Relaxed structures: Ni35Si

A second Si atom was put on Ni sites at different distances from the first, in Si-doped Ni. All runs used one cell of 36 atoms, in which the atoms and the lattice relaxed.

Ni35Si (P-6m2), spin-polarized, relaxed in PBEsol:
{"group": "P-6m2", "cell": {"a": 7.336, "c": 8.035}, "sites": [["Ni", "1b", 0, 0, 0.5], ["Ni", "1c", "1/3", "2/3", 0], ["Ni", "1d", "1/3", "2/3", 0.5], ["Ni", "1e", "2/3", "1/3", 0], ["Ni", "1f", "2/3", "1/3", 0.5], ["Ni", "6l", 0.332, 0.0012, 0], ["Ni", "6m", 0.0003, 0.3333, 0.5], ["Ni", "6n", 0.111, 0.2221, 0.2484], ["Ni", "6n", 0.1112, 0.5556, 0.2498], ["Ni", "6n", 0.4454, 0.2227, 0.2509], ["Si", "1a", 0, 0, 0]]}

Ni17Si (Amm2), close pair, spin-polarized, relaxed in PBEsol:
{"group": "Amm2", "cell": {"a": 8.027, "b": 7.377, "c": 12.651}, "sites": [["Ni", "2a", 0, 0, 0.2225], ["Ni", "2a", 0, 0, 0.5565], ["Ni", "2a", 0, 0, 0.8874], ["Ni", "2b", 0.5, 0, 0.222], ["Ni", "2b", 0.5, 0, 0.5667], ["Ni", "2b", 0.5, 0, 0.8842], ["Ni", "4c", 0.2482, 0, 0.1103], ["Ni", "4c", 0.2508, 0, 0.4452], ["Ni", "4c", 0.2583, 0, 0.7743], ["Ni", "4d", 0, 0.166, 0.3895], ["Ni", "4d", 0, 0.1662, 0.0553], ["Ni", "4d", 0, 0.1665, 0.7227], ["Ni", "4e", 0.5, 0.1655, 0.0559], ["Ni", "4e", 0.5, 0.1668, 0.391], ["Ni", "8f", 0.249, 0.1654, 0.9434], ["Ni", "8f", 0.2501, 0.1691, 0.6099], ["Ni", "8f", 0.2507, 0.1664, 0.2781], ["Si", "4e", 0.5, 0.1816, 0.7233]]}

Ni17Si (C2/m), middle pair, spin-polarized, relaxed in PBEsol:
{"group": "C2/m", "cell": {"a": 12.703, "b": 7.333, "c": 8.031, "beta": 90.01}, "sites": [["Ni", "4i", 0.0554, 0, 0.6252], ["Ni", "4i", 0.0556, 0, 0.1249], ["Ni", "4i", 0.1117, 0.5, 0.3759], ["Ni", "4i", 0.2221, 0.5, 0.6265], ["Ni", "4i", 0.2223, 0.5, 0.1234], ["Ni", "8j", 0.0551, 0.3336, 0.6269], ["Ni", "8j", 0.0552, 0.3351, 0.1234], ["Ni", "8j", 0.1112, 0.1668, 0.3749], ["Ni", "8j", 0.1117, 0.1684, 0.8752], ["Ni", "8j", 0.2223, 0.1657, 0.6242], ["Ni", "8j", 0.2236, 0.1661, 0.1259], ["Si", "4i", 0.1117, 0.5, 0.874]]}

Ni17Si (P-6m2), far pair, spin-polarized, relaxed in PBEsol:
{"group": "P-6m2", "cell": {"a": 7.338, "c": 4.011}, "sites": [["Ni", "1c", "1/3", "2/3", 0], ["Ni", "1e", "2/3", "1/3", 0], ["Ni", "3k", 0.1113, 0.2226, 0.5], ["Ni", "3k", 0.1113, 0.5557, 0.5], ["Ni", "3k", 0.4462, 0.2231, 0.5], ["Ni", "6l", 0.3318, 0.0009, 0], ["Si", "1a", 0, 0, 0]]}
